Tetragonal MoPtPdNi from first principles

The starting structure is a calculated one from the Alexandria database (agm005196529).

The geometry is from r2SCAN (our DFT code, 500 eV cutoff) under symmetry constraints. Values from the hybrid HSE06 (our DFT code) follow a separate relaxation.

Computing times, on virtual CPUs of a shared AMD EPYC server
Method | k-points | One run
r2SCAN (our DFT code) | 14×14×5 | 50 s on 1 CPU
r2SCAN-L (VASP) | 14×14×5 | not given
revTPSS (VASP) | 14×14×5 | not given
HSE06 (our DFT code) | 11×11×4 | 94 s on 2 CPUs
HSE03 (our DFT code) | 11×11×4 | 84 s on 2 CPUs
One run is the wall time to compute the 4-atom cell from scratch, at fixed geometry with those k-points, plus any analysis of its bands, orbitals and charges, which differs between methods.

The properties listed below are for a state with no moment on Ni. The plasma energy is the unscreened one, from the bands' slopes on the Fermi surface, which was sampled on a fine grid of its own, and not on the k-mesh. It is not the plasmon's energy, which is shifted by transitions between bands. Among metals that have been measured, Drude fits to optical data mostly come within 10% of such values for simple and noble metals. They are up to about 40% lower for transition metals and their compounds, and lower still for strongly correlated ones. The mean over directions is a root mean square. Spin-orbit coupling can matter with Pt: in tests on metals with 5d elements, it lowered the plasma energy by 5% typically and 17% at most. The resistivity is only the part that phonons cause in a perfect, ordered crystal, by the Boltzmann equation with harmonic phonons and no thermal expansion. In tests, half of 74 compounds measured 1.1 to 2 times r2SCAN's value, or 1.2 to 2.1 times PBEsol's, in part from their defects. A quarter measured more, carbides often several times as much, and a few about a third less than was computed. Spin-orbit coupling is left out, and can matter with Pt: in tests with Ta, W, Re, Ir and Pt, leaving it out put the resistivity 4 to 36% low. The mean over directions is the inverse of the mean conductivity, and is near a polycrystal's value. HSE06 tends to make a metal's bands too wide and its moments too large, so a GGA is often nearer to measurement.

data_MoPtPdNi
_symmetry_space_group_name_H-M 'P4mm'
_symmetry_Int_Tables_number 99
_cell_length_a 2.722
_cell_length_b 2.722
_cell_length_c 7.544
_cell_angle_alpha 90
_cell_angle_beta 90
_cell_angle_gamma 90
loop_
_atom_site_label
_atom_site_fract_x
_atom_site_fract_y
_atom_site_fract_z
Ni1 0.5 0.5 0.2241
Mo1 0 0 0.0009
Pd1 0 0 0.4618
Pt1 0.5 0.5 0.7387

At 0 K, r2SCAN finds no imaginary vibration in a supercell of 200 atoms.

Property | r2SCAN | HSE06
Formation energy (eV/atom) | −0.132 | −0.123
Volume per atom (Å³) | 13.97 | 13.85
Resistivity from phonons at 300 K (mean over directions), in μΩ cm | 11.5 | n/a
Drude plasma energy (mean over directions), in eV | 6.25 | n/a

It has no band gap in r2SCAN. It has none in HSE06 or HSE03 either.